Computed properties of W2Zr2TiC5 (C2/m)

This crystal was modelled from Hf2Zr2TiC5 (R-3m; itself made from HfC by substitution) by replacing Hf by W.

VASP relaxed the cell in r2SCAN, with PBE PAW potentials (C, Ti_sv, Zr_sv, W_sv), a 520 eV cutoff, Gaussian smearing of 0.1 eV. A copy was also relaxed with PBEsol (VASP), the machine-learned potential PET-MAD-S 1.6 and SCAN (VASP).

Computing times, on virtual CPUs of a shared AMD EPYC server
Method | k-points | One run
r2SCAN (VASP) | 11×11×2 | not given
r2SCAN (GPAW) | 11×11×2 | 3.5 min on 8 CPUs
PBEsol (VASP) | 11×11×2 | not given
SCAN (VASP) | 11×11×2 | not given
PET-MAD-S 1.6 | n/a | under 1 s on 1 CPU
One run is the wall time to compute the 10-atom cell from scratch, at fixed geometry with those k-points, plus any analysis of its bands, orbitals and charges, which differs between methods.

To within 0.02 Å, the relaxed crystal has the higher symmetry R-3m. In a test of crystals so near a higher symmetry, about one in twenty had stopped over 1 meV per atom short of its minimum. The formation energy's elemental references include diamond-cubic C. The density of states is a broadened average over interpolated bands, and can be 20% or more from the value at the Fermi level itself.

The crystal is monoclinic (C2/m). Its primitive cell in extended XYZ format, in Å:
10
Lattice="1.5859 -2.7468 -0.0005 3.1717 0 -0.0005 -1.5878 0.9167 12.9596" pbc="T T T"
C 1.586 -0.916 2.812
C 3.171 -1.831 5.247
C -0.001 0.001 7.712
C 1.584 -0.914 10.147
C 0 0 0
Ti 1.585 -0.915 6.479
Zr 3.172 -1.831 1.39
Zr -0.002 0.001 11.568
W 0.001 -0.001 4.006
W 3.168 -1.829 8.953

Method | Formation energy (eV/atom) | Volume per atom (Å³) | Bulk modulus (GPa) | Density of states at E_F (states/eV per atom)
r2SCAN | −0.617 | 11.29 | n/a | 0.23
PBEsol | −0.560 | 11.05 | n/a | 0.25
PET-MAD-S 1.6 | −0.595 | 11.32 | 250 | n/a
SCAN | −0.553 | 11.19 | n/a | 0.23

It has no band gap in r2SCAN.

At 0 K, PET-MAD-S 1.6 finds it unstable, with imaginary vibration in a supercell of 40 atoms (down to 121i cm⁻¹).